Trigonal CuIr2 from first principles

This crystal was built from RuIr2 (P-3m1) by replacing Ru by Cu.

Structure relaxed by r2SCAN in a DFT program. Relaxed separately: the hybrid HSE06.

Computing times, on virtual CPUs of a shared Intel Xeon server
Method | k-points | One run
r2SCAN | 15×15×6 | 34 s on 1 CPU
r2SCAN+rVV10 | 15×15×6 | 27 s on 1 CPU
HSE06 | 12×12×5 | 72 s on 2 CPUs
One run is the wall time to compute the 3-atom cell from scratch, at fixed geometry with those k-points, plus any analysis of its bands, orbitals and charges, which differs between methods.

The plasma energy is the unscreened one, from the bands' slopes on the Fermi surface, which was sampled on a fine grid of its own, and not on the k-mesh. It is not the plasmon's energy, which is shifted by transitions between bands. Among metals that have been measured, Drude fits to optical data mostly come within 10% of such values for simple and noble metals. They are up to about 40% lower for transition metals and their compounds, and lower still for strongly correlated ones. The mean over directions is a root mean square. Spin-orbit coupling can matter with Ir: in tests on metals with 5d elements, it lowered the plasma energy by 5% typically and 17% at most. The resistivity is only the part that phonons cause in a perfect, ordered crystal, by the Boltzmann equation with harmonic phonons and no thermal expansion. In tests, half of 74 compounds measured 1.1 to 2 times r2SCAN's value, or 1.2 to 2.1 times PBEsol's, in part from their defects. A quarter measured more, carbides often several times as much, and a few about a third less than was computed. Spin-orbit coupling is left out, and can matter with Ir: in tests with Ta, W, Re, Ir and Pt, leaving it out put the resistivity 4 to 36% low. The mean over directions is the inverse of the mean conductivity, and is near a polycrystal's value. HSE06 tends to make a metal's bands too wide and its moments too large, so a GGA is often nearer to measurement.

data_CuIr2
_symmetry_space_group_name_H-M 'P-3m1'
_symmetry_Int_Tables_number 164
_cell_length_a 2.692
_cell_length_b 2.692
_cell_length_c 6.45
_cell_angle_alpha 90
_cell_angle_beta 90
_cell_angle_gamma 120
loop_
_atom_site_label
_atom_site_fract_x
_atom_site_fract_y
_atom_site_fract_z
Cu1 0 0 0
Ir1 0.3333 0.6667 0.3303

Property | Method and value
Formation energy (eV/atom) | r2SCAN gives 0.070, HSE06 gives 0.091
Volume per atom (Å³) | r2SCAN gives 13.49, HSE06 gives 13.44
Resistivity from phonons at 300 K (mean over directions), in μΩ cm | r2SCAN gives 6.21
Drude plasma energy (mean over directions), in eV | r2SCAN gives 7.49

It has no band gap in r2SCAN, and the states at the Fermi level are mainly Ir d. It has none in HSE06 either.

At 0 K, r2SCAN finds no imaginary vibration in a supercell of 150 atoms. In r2SCAN it is unstable against its elements.